Relaxed structures: YbHg

One point defect at a time was put into YbHg: Yb vacancy; Yb-on-Hg antisite; Hg interstitial. The perfect cell has 32 atoms. Its lattice was held, and the atoms relaxed.

A neutral Yb vacancy in YbHg (Pm-3m), 32-atom cell, relaxed in r2SCAN:
{"group": "Fm-3m", "cell": {"a": 14.808}, "sites": [["Hg", "32f", 0.1242, 0.1242, 0.3758], ["Hg", "32f", 0.125, 0.125, 0.125], ["Yb", "4b", 0, 0, 0.5], ["Yb", "8c", 0.25, 0.25, 0.25], ["Yb", "24d", 0, 0.25, 0.25], ["Yb", "24e", 0, 0, 0.2459]]}

A neutral Yb vacancy in YbHg (Pm-3m), 32-atom cell, relaxed in PBEsol:
{"group": "Fm-3m", "cell": {"a": 14.661}, "sites": [["Hg", "32f", 0.1242, 0.1242, 0.1242], ["Hg", "32f", 0.1243, 0.1243, 0.3757], ["Yb", "4b", 0, 0, 0.5], ["Yb", "8c", 0.25, 0.25, 0.25], ["Yb", "24d", 0, 0.25, 0.25], ["Yb", "24e", 0, 0, 0.2469]]}

A neutral Yb-on-Hg antisite in YbHg (Pm-3m), 32-atom cell, relaxed in r2SCAN:
{"group": "Fm-3m", "cell": {"a": 14.808}, "sites": [["Hg", "4b", 0, 0, 0.5], ["Hg", "8c", 0.25, 0.25, 0.25], ["Hg", "24d", 0, 0.25, 0.25], ["Hg", "24e", 0, 0, 0.2375], ["Yb", "4a", 0, 0, 0], ["Yb", "32f", 0.1227, 0.1227, 0.3773], ["Yb", "32f", 0.1312, 0.1312, 0.1312]]}

A neutral Yb-on-Hg antisite in YbHg (Pm-3m), 32-atom cell, relaxed in PBEsol:
{"group": "Fm-3m", "cell": {"a": 14.661}, "sites": [["Hg", "4b", 0, 0, 0.5], ["Hg", "8c", 0.25, 0.25, 0.25], ["Hg", "24d", 0, 0.25, 0.25], ["Hg", "24e", 0, 0, 0.2392], ["Yb", "4a", 0, 0, 0], ["Yb", "32f", 0.123, 0.123, 0.377], ["Yb", "32f", 0.1306, 0.1306, 0.1306]]}

A neutral Hg interstitial in YbHg (Pm-3m), 32-atom cell, relaxed in r2SCAN:
33
Lattice="7.404 0 7.404 0 7.404 7.404 -7.404 -7.404 0" pbc="T T T"
Hg -5.427 -5.561 1.725
Hg -1.793 -1.787 1.799
Yb -3.556 -3.683 3.617
Yb -3.695 -7.31 3.699
Yb -0.026 0.196 3.728
Hg -1.311 3.134 5.013
Hg -1.785 -5.529 5.487
Hg -1.785 -1.902 5.487
Hg -5.527 -1.846 5.477
Hg 1.903 -1.787 5.495
Hg 1.846 1.994 5.487
Hg -2.275 0.934 5.977
Yb -3.64 -3.713 7.342
Yb 0.085 -3.683 7.258
Yb 3.789 0.186 7.317
Yb -3.593 3.672 7.295
Yb 0.003 -7.31 7.397
Yb 0.142 -0.024 7.436
Yb 0.153 3.818 7.502
Yb -3.979 -0.361 7.681
Hg 2.16 -1.727 8.946
Hg -1.818 1.815 9.143
Hg -1.775 -1.846 9.229
Hg 1.896 1.88 9.21
Hg 5.619 1.994 9.26
Hg 1.629 5.618 9.477
Yb 0.52 -3.435 10.586
Yb 0.059 0.049 11.047
Yb 3.67 -0.024 10.964
Yb 3.604 3.818 10.953
Yb -0.001 3.657 11.107
Hg 1.963 1.815 12.924
Hg 5.539 5.839 12.971

A neutral Hg interstitial in YbHg (Pm-3m), 32-atom cell, relaxed in PBEsol:
33
Lattice="7.3304 0 7.3304 0 7.3304 7.3304 -7.3304 -7.3304 0" pbc="T T T"
Hg -5.328 -5.534 1.663
Hg -1.769 -1.757 1.796
Yb -3.514 -3.639 3.582
Yb -3.661 -7.243 3.656
Yb -0.047 0.225 3.712
Hg -1.258 3.101 4.923
Hg -1.762 -5.488 5.427
Hg -5.492 -1.853 5.408
Hg -1.778 -1.85 5.443
Hg 1.87 -1.757 5.434
Hg 1.828 1.986 5.431
Hg -2.309 0.992 5.974
Yb 0.083 -3.639 7.179
Yb 3.761 0.188 7.235
Yb 0.01 -7.243 7.326
Yb -3.603 -3.692 7.269
Yb 0.121 -0.011 7.348
Yb 0.137 3.775 7.438
Yb -3.935 -0.448 7.601
Hg 2.136 -1.662 8.86
Hg -1.822 1.788 9.048
Hg 1.881 1.852 9.114
Hg -1.743 -1.853 9.158
Hg 5.565 1.986 9.168
Hg 1.579 5.574 9.417
Yb 0.562 -3.435 10.434
Yb 0.07 0.032 10.925
Yb 3.648 -0.011 10.874
Yb 3.557 3.775 10.859
Yb -0.008 3.604 11.003
Hg 1.948 1.788 12.817
Hg 5.497 5.777 12.829
Yb 3.778 3.677 14.548
